Relaxed structures: PtAl

The outermost plane of Al on both faces of a (110) film of PtAl was replaced by Si, Ga or In. The film has 8 atoms in its cell. They relaxed, at the in-plane lattice that an earlier step gave it.

A (110) film of PtAl, about 9 Å thick, relaxed in PBEsol (VASP):
8
Lattice="3.0639 0 0 0 4.3331 0 0 0 19.4866" pbc="T T F"
Al 1.532 0 6.467
Pt 0 2.167 6.635
Al 1.532 2.167 8.629
Pt 0 0 8.74
Pt 0 2.167 10.747
Al 1.532 0 10.857
Pt 0 0 12.852
Al 1.532 2.167 13.02

A (110) film of PtAl, about 9 Å thick, with Si for the outermost Al, relaxed in PBEsol (VASP):
8
Lattice="3.0639 0 0 0 4.3331 0 0 0 19.5759" pbc="T T F"
Si 1.532 0 6.571
Pt 0 2.167 6.673
Pt 0 0 8.663
Al 1.532 2.167 8.718
Al 1.532 0 10.858
Pt 0 2.167 10.913
Pt 0 0 12.903
Si 1.532 2.167 13.005

A (110) film of PtAl, about 9 Å thick, with Ga for the outermost Al, relaxed in PBEsol (VASP):
8
Lattice="3.0639 0 0 0 4.3331 0 0 0 19.5759" pbc="T T F"
Ga 1.532 0 6.413
Pt 0 2.167 6.674
Al 1.532 2.167 8.67
Pt 0 0 8.805
Pt 0 2.167 10.771
Al 1.532 0 10.906
Pt 0 0 12.902
Ga 1.532 2.167 13.163

A (110) film of PtAl, about 9 Å thick, with In for the outermost Al, relaxed in PBEsol (VASP):
8
Lattice="3.0639 0 0 0 4.3331 0 0 0 19.5759" pbc="T T F"
In 1.532 0 6.083
Pt 0 2.167 6.701
Al 1.532 2.167 8.694
Pt 0 0 8.806
Pt 0 2.167 10.77
Al 1.532 0 10.881
Pt 0 0 12.875
In 1.532 2.167 13.492
